Relaxed structures: Ta3MoSi2

In Ta3MoSi2, every Ta atom was replaced by Ti, V or Zr. Each began in the structure of Ta3MoSi2, and the atoms and the lattice relaxed within its symmetry.

Ta3MoSi2 (Fmm2), relaxed in vdW-DF3-opt2 (Quantum ESPRESSO):
{"group": "Fmm2", "cell": {"a": 5.052, "b": 8.584, "c": 8.646}, "sites": [["Mo", "4a", 0, 0, 0.1685], ["Si", "8b", 0.25, 0.25, 0.2468], ["Ta", "4a", 0, 0, 0.8439], ["Ta", "8c", 0, 0.1627, 0.497]]}

Ta3MoSi2 (Fmm2), relaxed in r2SCAN+SOC (our DFT code):
{"group": "Fmm2", "cell": {"a": 5.039, "b": 8.605, "c": 8.646}, "sites": [["Mo", "4a", 0, 0, 0.1692], ["Si", "8b", 0.25, 0.25, 0.247], ["Ta", "4a", 0, 0, 0.8425], ["Ta", "8c", 0, 0.1634, 0.4971]]}

Ta3MoSi2 (Fmm2), relaxed in HSE06 (our DFT code):
{"group": "Fmm2", "cell": {"a": 5.048, "b": 8.596, "c": 8.614}, "sites": [["Mo", "4a", 0, 0, 0.1705], ["Si", "8b", 0.25, 0.25, 0.2468], ["Ta", "4a", 0, 0, 0.8425], ["Ta", "8c", 0, 0.164, 0.4967]]}

Ti3MoSi2 (Fmm2), relaxed in vdW-DF3-opt2 (Quantum ESPRESSO):
{"group": "Fmm2", "cell": {"a": 4.964, "b": 8.407, "c": 8.613}, "sites": [["Mo", "4a", 0, 0, 0.1547], ["Si", "8b", 0.25, 0.25, 0.2494], ["Ti", "4a", 0, 0, 0.8484], ["Ti", "8c", 0, 0.1592, 0.4991]]}

Ti3MoSi2 (Fmm2), relaxed in r2SCAN+SOC (our DFT code):
{"group": "Fmm2", "cell": {"a": 4.953, "b": 8.432, "c": 8.642}, "sites": [["Mo", "4a", 0, 0, 0.1561], ["Si", "8b", 0.25, 0.25, 0.2494], ["Ti", "4a", 0, 0, 0.8469], ["Ti", "8c", 0, 0.1602, 0.4991]]}

Ti3MoSi2 (Fmm2), relaxed in HSE06 (our DFT code):
{"group": "Fmm2", "cell": {"a": 4.928, "b": 8.409, "c": 8.618}, "sites": [["Mo", "4a", 0, 0, 0.1561], ["Si", "8b", 0.25, 0.25, 0.2497], ["Ti", "4a", 0, 0, 0.846], ["Ti", "8c", 0, 0.1608, 0.4992]]}

V3MoSi2 (Fmm2), relaxed in PBEsol (our DFT code):
{"group": "Fmm2", "cell": {"a": 4.845, "b": 8.124, "c": 8.096}, "sites": [["Mo", "4a", 0, 0, 0.8465], ["Si", "8b", 0.25, 0.25, 0.2479], ["V", "4a", 0, 0, 0.1586], ["V", "8c", 0, 0.1572, 0.4995]]}

V3MoSi2 (Fmm2), relaxed in vdW-DF3-opt2 (Quantum ESPRESSO):
{"group": "Fmm2", "cell": {"a": 4.878, "b": 8.151, "c": 8.128}, "sites": [["Mo", "4a", 0, 0, 0.8477], ["Si", "8b", 0.25, 0.25, 0.2479], ["V", "4a", 0, 0, 0.1576], ["V", "8c", 0, 0.156, 0.4995]]}

V3MoSi2 (Fmm2), relaxed in r2SCAN+SOC (our DFT code):
{"group": "Fmm2", "cell": {"a": 4.862, "b": 8.168, "c": 8.136}, "sites": [["Mo", "4a", 0, 0, 0.8458], ["Si", "8b", 0.25, 0.25, 0.2481], ["V", "4a", 0, 0, 0.159], ["V", "8c", 0, 0.158, 0.4995]]}

V3MoSi2 (Fmm2), relaxed in HSE06 (our DFT code):
{"group": "Fmm2", "cell": {"a": 4.897, "b": 8.078, "c": 8.069}, "sites": [["Mo", "4a", 0, 0, 0.8478], ["Si", "8b", 0.25, 0.25, 0.2479], ["V", "4a", 0, 0, 0.1587], ["V", "8c", 0, 0.1551, 0.4989]]}

Zr3MoSi2 (Fmm2), relaxed in PBEsol (our DFT code):
{"group": "Fmm2", "cell": {"a": 5.206, "b": 8.781, "c": 9.142}, "sites": [["Mo", "4a", 0, 0, 0.1628], ["Si", "8b", 0.25, 0.25, 0.2463], ["Zr", "4a", 0, 0, 0.8467], ["Zr", "8c", 0, 0.1598, 0.499]]}

Zr3MoSi2 (Fmm2), relaxed in vdW-DF3-opt2 (Quantum ESPRESSO):
{"group": "Fmm2", "cell": {"a": 5.237, "b": 8.824, "c": 9.181}, "sites": [["Mo", "4a", 0, 0, 0.1622], ["Si", "8b", 0.25, 0.25, 0.2464], ["Zr", "4a", 0, 0, 0.847], ["Zr", "8c", 0, 0.1598, 0.4991]]}

Zr3MoSi2 (Fmm2), relaxed in r2SCAN+SOC (our DFT code):
{"group": "Fmm2", "cell": {"a": 5.235, "b": 8.867, "c": 9.22}, "sites": [["Mo", "4a", 0, 0, 0.1626], ["Si", "8b", 0.25, 0.25, 0.2467], ["Zr", "4a", 0, 0, 0.8454], ["Zr", "8c", 0, 0.1602, 0.4994]]}

Zr3MoSi2 (Fmm2), relaxed in HSE06 (our DFT code):
{"group": "Fmm2", "cell": {"a": 5.218, "b": 8.852, "c": 9.185}, "sites": [["Mo", "4a", 0, 0, 0.1621], ["Si", "8b", 0.25, 0.25, 0.247], ["Zr", "4a", 0, 0, 0.8446], ["Zr", "8c", 0, 0.1609, 0.4996]]}

V3MoSi2 (Fmm2), held on the lattice of Ta3MoSi2, relaxed in r2SCAN (our DFT code):
{"group": "Fmm2", "cell": {"a": 5.042, "b": 8.603, "c": 8.649}, "sites": [["Mo", "4a", 0, 0, 0.1582], ["Si", "8b", 0.25, 0.25, 0.2506], ["V", "4a", 0, 0, 0.8415], ["V", "8c", 0, 0.1657, 0.4995]]}

V3MoSi2 (Fmm2), held on the lattice of Ta3MoSi2, relaxed in PBEsol (our DFT code):
{"group": "Fmm2", "cell": {"a": 5.028, "b": 8.551, "c": 8.614}, "sites": [["Mo", "4a", 0, 0, 0.1577], ["Si", "8b", 0.25, 0.25, 0.2508], ["V", "4a", 0, 0, 0.8418], ["V", "8c", 0, 0.1641, 0.4995]]}

V3MoSi2 (Fmm2), held on the lattice of Ta3MoSi2, relaxed in vdW-DF3-opt2 (Quantum ESPRESSO):
{"group": "Fmm2", "cell": {"a": 5.052, "b": 8.584, "c": 8.646}, "sites": [["Mo", "4a", 0, 0, 0.1556], ["Si", "8b", 0.25, 0.25, 0.2508], ["V", "4a", 0, 0, 0.844], ["V", "8c", 0, 0.1625, 0.4994]]}

V3MoSi2 (Fmm2), held on the lattice of Ta3MoSi2, relaxed in r2SCAN+SOC (our DFT code):
{"group": "Fmm2", "cell": {"a": 5.039, "b": 8.605, "c": 8.646}, "sites": [["Mo", "4a", 0, 0, 0.1586], ["Si", "8b", 0.25, 0.25, 0.2507], ["V", "4a", 0, 0, 0.8409], ["V", "8c", 0, 0.1659, 0.4996]]}

V3MoSi2 (Fmm2), held on the lattice of Ta3MoSi2, relaxed in HSE06 (our DFT code):
{"group": "Fmm2", "cell": {"a": 5.049, "b": 8.595, "c": 8.614}, "sites": [["Mo", "4a", 0, 0, 0.1499], ["Si", "8b", 0.25, 0.25, 0.2504], ["V", "4a", 0, 0, 0.8482], ["V", "8c", 0, 0.1634, 0.5005]]}
